Relaxed structures: Pd8Cu

In Pd8Cu, every Cu atom was replaced by Li or Mn. Each began in the structure of Pd8Cu, and the atoms and the lattice relaxed within its symmetry.

Pd8Cu (I4/mmm), relaxed in PBEsol (our DFT code):
{"group": "I4/mmm", "cell": {"a": 8.16, "c": 3.848}, "sites": [["Cu", "2a", 0, 0, 0], ["Pd", "8h", 0.1636, 0.1636, 0.5], ["Pd", "8i", 0, 0.3301, 0]]}

Pd8Cu (I4/mmm), relaxed in vdW-DF3-opt1 (Quantum ESPRESSO):
{"group": "I4/mmm", "cell": {"a": 8.204, "c": 3.866}, "sites": [["Cu", "2a", 0, 0, 0], ["Pd", "8h", 0.1634, 0.1634, 0.5], ["Pd", "8i", 0, 0.33, 0]]}

Pd8Cu (I4/mmm), relaxed in r2SCAN+rVV10 (our DFT code):
{"group": "I4/mmm", "cell": {"a": 8.195, "c": 3.855}, "sites": [["Cu", "2a", 0, 0, 0], ["Pd", "8h", 0.1632, 0.1632, 0.5], ["Pd", "8i", 0, 0.3298, 0]]}

Pd8Cu (I4/mmm), relaxed in HSE03 (our DFT code):
{"group": "I4/mmm", "cell": {"a": 8.299, "c": 3.83}, "sites": [["Cu", "2a", 0, 0, 0], ["Pd", "8h", 0.1632, 0.1632, 0.5], ["Pd", "8i", 0, 0.3297, 0]]}

Pd8Cu (I4/mmm), relaxed in HSE06 (our DFT code):
{"group": "I4/mmm", "cell": {"a": 8.353, "c": 3.775}, "sites": [["Cu", "2a", 0, 0, 0], ["Pd", "8h", 0.1632, 0.1632, 0.5], ["Pd", "8i", 0, 0.3291, 0]]}

Pd8Cu (I4/mmm), relaxed in WC (SIESTA):
{"group": "I4/mmm", "cell": {"a": 8.175, "c": 3.849}, "sites": [["Cu", "2a", 0, 0, 0], ["Pd", "8h", 0.1639, 0.1639, 0.5], ["Pd", "8i", 0, 0.3305, 0]]}

Pd8Li (I4/mmm), relaxed in PBEsol (our DFT code):
{"group": "I4/mmm", "cell": {"a": 8.162, "c": 3.851}, "sites": [["Li", "2a", 0, 0, 0], ["Pd", "8h", 0.1641, 0.1641, 0.5], ["Pd", "8i", 0, 0.33, 0]]}

Pd8Li (I4/mmm), relaxed in vdW-DF3-opt1 (Quantum ESPRESSO):
{"group": "I4/mmm", "cell": {"a": 8.208, "c": 3.867}, "sites": [["Li", "2a", 0, 0, 0], ["Pd", "8h", 0.1638, 0.1638, 0.5], ["Pd", "8i", 0, 0.3298, 0]]}

Pd8Li (I4/mmm), relaxed in r2SCAN+rVV10 (our DFT code):
{"group": "I4/mmm", "cell": {"a": 8.201, "c": 3.855}, "sites": [["Li", "2a", 0, 0, 0], ["Pd", "8h", 0.1637, 0.1637, 0.5], ["Pd", "8i", 0, 0.3297, 0]]}

Pd8Li (I4/mmm), relaxed in HSE03 (our DFT code):
{"group": "I4/mmm", "cell": {"a": 8.277, "c": 3.846}, "sites": [["Li", "2a", 0, 0, 0], ["Pd", "8h", 0.1634, 0.1634, 0.5], ["Pd", "8i", 0, 0.3295, 0]]}

Pd8Li (I4/mmm), relaxed in HSE06 (our DFT code):
{"group": "I4/mmm", "cell": {"a": 8.303, "c": 3.815}, "sites": [["Li", "2a", 0, 0, 0], ["Pd", "8h", 0.1634, 0.1634, 0.5], ["Pd", "8i", 0, 0.329, 0]]}

Pd8Mn (I4/mmm), spin-polarized, relaxed in r2SCAN+rVV10 (our DFT code):
{"group": "I4/mmm", "cell": {"a": 8.261, "c": 3.878}, "sites": [["Mn", "2a", 0, 0, 0], ["Pd", "8h", 0.1647, 0.1647, 0.5], ["Pd", "8i", 0, 0.3313, 0]]}

Pd8Mn (I4/mmm), spin-polarized, relaxed in HSE03 (our DFT code):
{"group": "I4/mmm", "cell": {"a": 8.314, "c": 3.913}, "sites": [["Mn", "2a", 0, 0, 0], ["Pd", "8h", 0.1647, 0.1647, 0.5], ["Pd", "8i", 0, 0.3315, 0]]}

Pd8Mn (I4/mmm), spin-polarized, relaxed in HSE06 (our DFT code):
{"group": "I4/mmm", "cell": {"a": 8.309, "c": 3.91}, "sites": [["Mn", "2a", 0, 0, 0], ["Pd", "8h", 0.1646, 0.1646, 0.5], ["Pd", "8i", 0, 0.3314, 0]]}

Pd8Mn (I4/mmm), spin-polarized, relaxed in WC (SIESTA):
{"group": "I4/mmm", "cell": {"a": 8.211, "c": 3.869}, "sites": [["Mn", "2a", 0, 0, 0], ["Pd", "8h", 0.1647, 0.1647, 0.5], ["Pd", "8i", 0, 0.3311, 0]]}

Pd8Li (I4/mmm), held on the lattice of Pd8Cu, relaxed in r2SCAN (our DFT code):
{"group": "I4/mmm", "cell": {"a": 8.231, "c": 3.873}, "sites": [["Li", "2a", 0, 0, 0], ["Pd", "8h", 0.1637, 0.1637, 0.5], ["Pd", "8i", 0, 0.3298, 0]]}

Pd8Li (I4/mmm), held on the lattice of Pd8Cu, relaxed in PBEsol (our DFT code):
{"group": "I4/mmm", "cell": {"a": 8.16, "c": 3.848}, "sites": [["Li", "2a", 0, 0, 0], ["Pd", "8h", 0.1641, 0.1641, 0.5], ["Pd", "8i", 0, 0.33, 0]]}

Pd8Li (I4/mmm), held on the lattice of Pd8Cu, relaxed in r2SCAN+rVV10 (our DFT code):
{"group": "I4/mmm", "cell": {"a": 8.195, "c": 3.855}, "sites": [["Li", "2a", 0, 0, 0], ["Pd", "8h", 0.1636, 0.1636, 0.5], ["Pd", "8i", 0, 0.3297, 0]]}

Pd8Li (I4/mmm), held on the lattice of Pd8Cu, relaxed in HSE03 (our DFT code):
{"group": "I4/mmm", "cell": {"a": 8.299, "c": 3.83}, "sites": [["Li", "2a", 0, 0, 0], ["Pd", "8h", 0.1634, 0.1634, 0.5], ["Pd", "8i", 0, 0.3295, 0]]}

Pd8Li (I4/mmm), held on the lattice of Pd8Cu, relaxed in HSE06 (our DFT code):
{"group": "I4/mmm", "cell": {"a": 8.353, "c": 3.777}, "sites": [["Li", "2a", 0, 0, 0], ["Pd", "8h", 0.1634, 0.1634, 0.5], ["Pd", "8i", 0, 0.329, 0]]}
